Relaxed structures: SnGeSi6

Biaxial strain was applied to SnGeSi6 in the (0001) plane. Positive strain is tensile. Indices refer to the conventional cell of the ordered crystal (R3m). On the cubic axes of the simpler crystal in which Si and Ge aren't told apart, (0001) is of the type {111}. The atoms and the rest of the lattice relaxed, so that the only stress is the imposed one.

SnGeSi6 (R3m), +1.2% biaxial strain in the (0001) plane, relaxed in PBE (VASP):
{"group": "R3m", "cell": {"a": 8.084, "c": 9.705}, "sites": [["Ge", "3a", 0, 0, 0.9878], ["Si", "9b", 0.0036, 0.5018, 0.2496], ["Si", "9b", 0.1747, 0.3494, 0.3362], ["Sn", "3a", 0, 0, 0.2548]]}

SnGeSi6 (R3m), +1.2% biaxial strain in the (0001) plane, relaxed in PBEsol (GPAW):
{"group": "R3m", "cell": {"a": 8.025, "c": 9.622}, "sites": [["Ge", "3a", 0, 0, 0.9884], ["Si", "9b", 0.0032, 0.5016, 0.2497], ["Si", "9b", 0.1746, 0.3492, 0.3359], ["Sn", "3a", 0, 0, 0.255]]}

SnGeSi6 (R3m), +2.4% biaxial strain in the (0001) plane, relaxed in PBE (VASP):
{"group": "R3m", "cell": {"a": 8.18, "c": 9.659}, "sites": [["Ge", "3a", 0, 0, 0.9876], ["Si", "9b", 0.0035, 0.5018, 0.25], ["Si", "9b", 0.1747, 0.3494, 0.3354], ["Sn", "3a", 0, 0, 0.2563]]}

SnGeSi6 (R3m), +2.4% biaxial strain in the (0001) plane, relaxed in PBEsol (GPAW):
{"group": "R3m", "cell": {"a": 8.12, "c": 9.57}, "sites": [["Ge", "3a", 0, 0, 0.988], ["Si", "9b", 0.0031, 0.5015, 0.2502], ["Si", "9b", 0.1746, 0.3492, 0.335], ["Sn", "3a", 0, 0, 0.2566]]}

SnGeSi6 (R3m), +3.6% biaxial strain in the (0001) plane, relaxed in PBE (VASP):
{"group": "R3m", "cell": {"a": 8.275, "c": 9.616}, "sites": [["Ge", "3a", 0, 0, 0.9873], ["Si", "9b", 0.0035, 0.5017, 0.2504], ["Si", "9b", 0.1747, 0.3494, 0.3346], ["Sn", "3a", 0, 0, 0.2576]]}

SnGeSi6 (R3m), +3.6% biaxial strain in the (0001) plane, relaxed in PBEsol (GPAW):
{"group": "R3m", "cell": {"a": 8.215, "c": 9.521}, "sites": [["Ge", "3a", 0, 0, 0.9876], ["Si", "9b", 0.003, 0.5015, 0.2507], ["Si", "9b", 0.1746, 0.3492, 0.3342], ["Sn", "3a", 0, 0, 0.2579]]}

SnGeSi6 (R3m), +3.6% biaxial strain in the (0001) plane, relaxed in r2SCAN (GPAW):
{"group": "R3m", "cell": {"a": 8.226, "c": 9.564}, "sites": [["Ge", "3a", 0, 0, 0.9879], ["Si", "9b", 0.0028, 0.5014, 0.2505], ["Si", "9b", 0.1743, 0.3486, 0.3346], ["Sn", "3a", 0, 0, 0.2569]]}

SnGeSi6 (R3m), +3.6% biaxial strain in the (0001) plane, relaxed in AM05 (SIESTA):
{"group": "R3m", "cell": {"a": 8.248, "c": 9.578}, "sites": [["Ge", "3a", 0, 0, 0.9873], ["Si", "9b", 0.0032, 0.5016, 0.2506], ["Si", "9b", 0.1746, 0.3492, 0.3344], ["Sn", "3a", 0, 0, 0.2578]]}

SnGeSi6 (R3m), +3.6% biaxial strain in the (0001) plane, other dimensions held, relaxed in PBE (VASP):
{"group": "R3m", "cell": {"a": 8.275, "c": 9.762}, "sites": [["Ge", "3a", 0, 0, 0.9879], ["Si", "9b", 0.0036, 0.5018, 0.2499], ["Si", "9b", 0.1745, 0.349, 0.3354], ["Sn", "3a", 0, 0, 0.2561]]}

SnGeSi6 (R3m), +3.6% biaxial strain in the (0001) plane, other dimensions held, relaxed in PBEsol (GPAW):
{"group": "R3m", "cell": {"a": 8.215, "c": 9.679}, "sites": [["Ge", "3a", 0, 0, 0.9882], ["Si", "9b", 0.0033, 0.5016, 0.2501], ["Si", "9b", 0.1743, 0.3487, 0.3351], ["Sn", "3a", 0, 0, 0.2561]]}
